Orthorhombic RhSbTe from first principles

RhSbTe was modelled from IrAsTe (Pmn21) by replacing As by Sb, then replacing Ir by Rh.

VASP relaxed the cell in r2SCAN, with PBE PAW potentials (Rh_pv, Sb, Te), a 450 eV cutoff, Gaussian smearing of 0.1 eV. That geometry also served for the hybrid HSE06 (VASP). A copy was also relaxed with PBEsol (VASP) and the machine-learned potential MACE-MPA-0.

Computing times, on virtual CPUs of a shared Intel Xeon server
Method | k-points | One run
r2SCAN (VASP) | 9×7×6 | not given
PBEsol (VASP) | 9×7×6 | not given
OFR2 (VASP) | 9×7×6 | not given
LAK (VASP) | 9×7×6 | not given
HSE06 (VASP) | 8×6×6 | not given
MACE-MPA-0 | n/a | under 1 s on 1 CPU
PBEsol+DMFT (w2dynamics) | 8×6×6 | 6.9 min on 8 CPUs
One run is the wall time to compute the 6-atom cell from scratch, at fixed geometry with those k-points, plus any analysis of its bands, orbitals and charges, which differs between methods. HSE06 (VASP) takes its exact exchange from every second k-point along each axis. DMFT's k-points and times are for primitive cells, which can have fewer atoms, and one run covers its bands and all the iterations of its loop.

Optical values are for the mean permittivity over polarisations, from direct transitions, broadened by 0.1 eV or more, and lack excitons, local fields and phonons. They have a k-mesh of their own (14×12×10), which can leave them a few per cent off. Free electrons have Gaussian fillings of 0.2 eV here, and an assumed damping of 0.1 eV. In tests on known metals, the reflectance of orange or red light was typically 5 points off, but up to 30 in coloured ones such as copper and gold. In tests on known crystals, the index and extinction at 193 nm were typically 0.1 off, and at times 0.6. HSE06 tends to make a metal's bands too wide and its moments too large, so a GGA is often nearer to measurement. The density of states is a broadened average over interpolated bands, and can be 20% or more from the value at the Fermi level itself.

The crystal is orthorhombic (Pmn21). Its primitive cell in JSON:
{"lattice_angstrom": [[4.0289, 0.0, 0.0], [0.0, 5.3457, 0.0], [0.0, 0.0, 6.4433]], "species": ["Sb", "Sb", "Te", "Te", "Rh", "Rh"], "fractional": [[0.0, 0.0279, 0.3609], [0.5, 0.9721, 0.8609], [0.0, 0.4605, 0.6259], [0.5, 0.5395, 0.1259], [0.0, 0.2471, 0.997], [0.5, 0.7529, 0.497]]}

Property | Method and value
Formation energy (eV/atom) | r2SCAN gives −0.563, PBEsol gives −0.519, MACE-MPA-0 gives −0.527
Volume per atom (Å³) | r2SCAN gives 23.13, PBEsol gives 22.57, MACE-MPA-0 gives 23.48
Reflectance at 589 nm (%) | r2SCAN gives 51.2, PBEsol gives 52.7
Refractive index at 589 nm | r2SCAN gives 4.82, PBEsol gives 4.86
Extinction coefficient at 193 nm | r2SCAN gives 1.87, PBEsol gives 2.11
Bulk modulus (GPa) | MACE-MPA-0 gives 100
Density of states at E_F (states/eV per atom) | r2SCAN gives 0.14, HSE06 gives 0.07, PBEsol gives 0.19

It has no band gap in r2SCAN. It has none in HSE06 either. Dynamical mean-field theory (PBEsol+DMFT in w2dynamics; U = 4.5 eV and J = 0.67 eV on Rh d; a static U of 2 eV on Sb p and 2 eV on Te p) describes the paramagnet at 600 K. Such results depend on U and J, and some true Mott insulators stay metals. The paramagnet is a Fermi liquid. It has a mass enhancement of 1.0 and no large unscreened d moment.

At 0 K, MACE-MPA-0 finds no imaginary vibration in a supercell of 48 atoms.